Relaxed structures: Zr2TeSe

The Se and Te atoms of Zr2TeSe were arranged in different patterns on the sites that they share. All patterns used one cell of 16 atoms with 8 of these sites, and the atoms and the lattice relaxed.

Zr2TeSe (P-1), relaxed in PBEsol (VASP):
{"group": "P-1", "cell": {"a": 3.599, "b": 6.33, "c": 8.349, "alpha": 112.11, "beta": 102.44, "gamma": 90.02}, "sites": [["Se", "2i", 0.381, 0.5517, 0.2618], ["Te", "2i", 0.1317, 0.963, 0.7635], ["Zr", "1f", 0.5, 0, 0.5], ["Zr", "1g", 0, 0.5, 0.5], ["Zr", "2i", 0.2457, 0.7042, 0.9914]]}

Zr2TeSe (Amm2), relaxed in r2SCAN (VASP):
{"group": "Amm2", "cell": {"a": 7.672, "b": 3.639, "c": 6.3}, "sites": [["Se", "2a", 0, 0, 0.3333], ["Te", "2b", 0.5, 0, 0.6667], ["Zr", "4c", 0.2346, 0, 0]]}

Zr2TeSe (started in Amm2), relaxed in PBEsol (VASP):
{"group": "P-6m2", "cell": {"a": 3.58, "c": 7.639}, "sites": [["Se", "1d", "1/3", "2/3", 0.5], ["Te", "1e", "2/3", "1/3", 0], ["Zr", "2g", 0, 0, 0.2658]]}

Zr2TeSe (P21/m), relaxed in r2SCAN (VASP):
{"group": "P2_1/m", "cell": {"a": 6.443, "b": 3.708, "c": 7.525, "beta": 90.01}, "sites": [["Se", "2e", 0.4161, 0.75, 0.7501], ["Te", "2e", 0.0836, 0.75, 0.2501], ["Zr", "2e", 0.2879, 0.25, 0.9947], ["Zr", "2e", 0.288, 0.25, 0.5054]]}

Zr2TeSe (P21/m), relaxed in PBEsol (VASP):
{"group": "P2_1/m", "cell": {"a": 6.269, "b": 3.608, "c": 7.558, "beta": 90.01}, "sites": [["Se", "2e", 0.4195, 0.75, 0.7499], ["Te", "2e", 0.0844, 0.75, 0.2499], ["Zr", "2e", 0.2749, 0.25, 0.5064], ["Zr", "2e", 0.2751, 0.25, 0.9936]]}
